Relaxed structures: Zr3Ti2Ag

In Zr3Ti2Ag, a fraction x of the Ag atoms was replaced by Cu. Every composition used one cell of 12 atoms with 2 of these sites, and the atoms and the lattice relaxed.

Zr3Ti2Ag (P4/mmm), relaxed in SOGGA (VASP):
{"group": "P4/mmm", "cell": {"a": 3.056, "c": 12.393}, "sites": [["Ag", "1d", 0.5, 0.5, 0.5], ["Ti", "2h", 0.5, 0.5, 0.1683], ["Zr", "1a", 0, 0, 0], ["Zr", "2g", 0, 0, 0.3306]]}

Zr3Ti2Ag (P4/mmm), relaxed in HSE06 (our DFT code):
{"group": "P4/mmm", "cell": {"a": 3.094, "c": 12.712}, "sites": [["Ag", "1d", 0.5, 0.5, 0.5], ["Ti", "2h", 0.5, 0.5, 0.1722], ["Zr", "1a", 0, 0, 0], ["Zr", "2g", 0, 0, 0.3303]]}

Zr3Ti2Ag (P4/mmm), relaxed in HISS (our DFT code):
{"group": "P4/mmm", "cell": {"a": 3.106, "c": 12.691}, "sites": [["Ag", "1d", 0.5, 0.5, 0.5], ["Ti", "2h", 0.5, 0.5, 0.1731], ["Zr", "1a", 0, 0, 0], ["Zr", "2g", 0, 0, 0.331]]}

Zr6Ti4CuAg (I4/mmm), relaxed in PBEsol (our DFT code):
{"group": "I4/mmm", "cell": {"a": 4.343, "c": 24.228}, "sites": [["Ag", "2a", 0, 0, 0], ["Cu", "2b", 0, 0, 0.5], ["Ti", "4e", 0, 0, 0.1642], ["Ti", "4e", 0, 0, 0.3357], ["Zr", "4d", 0, 0.5, 0.25], ["Zr", "8g", 0, 0.5, 0.081]]}

Zr6Ti4CuAg (I4/mmm), relaxed in SOGGA (VASP):
{"group": "I4/mmm", "cell": {"a": 4.334, "c": 24.187}, "sites": [["Ag", "2a", 0, 0, 0], ["Cu", "2b", 0, 0, 0.5], ["Ti", "4e", 0, 0, 0.1641], ["Ti", "4e", 0, 0, 0.3358], ["Zr", "4d", 0, 0.5, 0.25], ["Zr", "8g", 0, 0.5, 0.0808]]}

Zr6Ti4CuAg (I4/mmm), relaxed in HSE06 (our DFT code):
{"group": "I4/mmm", "cell": {"a": 4.376, "c": 24.932}, "sites": [["Ag", "2a", 0, 0, 0], ["Cu", "2b", 0, 0, 0.5], ["Ti", "4e", 0, 0, 0.162], ["Ti", "4e", 0, 0, 0.3379], ["Zr", "4d", 0, 0.5, 0.25], ["Zr", "8g", 0, 0.5, 0.081]]}

Zr6Ti4CuAg (I4/mmm), relaxed in HISS (our DFT code):
{"group": "I4/mmm", "cell": {"a": 4.389, "c": 24.909}, "sites": [["Ag", "2a", 0, 0, 0], ["Cu", "2b", 0, 0, 0.5], ["Ti", "4e", 0, 0, 0.1617], ["Ti", "4e", 0, 0, 0.3383], ["Zr", "4d", 0, 0.5, 0.25], ["Zr", "8g", 0, 0.5, 0.0808]]}

Zr3Ti2Cu (P4/mmm), relaxed in r2SCAN (our DFT code):
{"group": "P4/mmm", "cell": {"a": 3.113, "c": 11.96}, "sites": [["Cu", "1d", 0.5, 0.5, 0.5], ["Ti", "2h", 0.5, 0.5, 0.1785], ["Zr", "1a", 0, 0, 0], ["Zr", "2g", 0, 0, 0.3492]]}

Zr3Ti2Cu (P4/mmm), relaxed in PBEsol (our DFT code):
{"group": "P4/mmm", "cell": {"a": 3.085, "c": 11.716}, "sites": [["Cu", "1d", 0.5, 0.5, 0.5], ["Ti", "2h", 0.5, 0.5, 0.176], ["Zr", "1a", 0, 0, 0], ["Zr", "2g", 0, 0, 0.3477]]}

Zr3Ti2Cu (P4/mmm), relaxed in SOGGA (VASP):
{"group": "P4/mmm", "cell": {"a": 3.079, "c": 11.701}, "sites": [["Cu", "1d", 0.5, 0.5, 0.5], ["Ti", "2h", 0.5, 0.5, 0.1761], ["Zr", "1a", 0, 0, 0], ["Zr", "2g", 0, 0, 0.3478]]}

Zr3Ti2Cu (P4/mmm), relaxed in HSE06 (our DFT code):
{"group": "P4/mmm", "cell": {"a": 3.099, "c": 12.133}, "sites": [["Cu", "1d", 0.5, 0.5, 0.5], ["Ti", "2h", 0.5, 0.5, 0.1798], ["Zr", "1a", 0, 0, 0], ["Zr", "2g", 0, 0, 0.347]]}
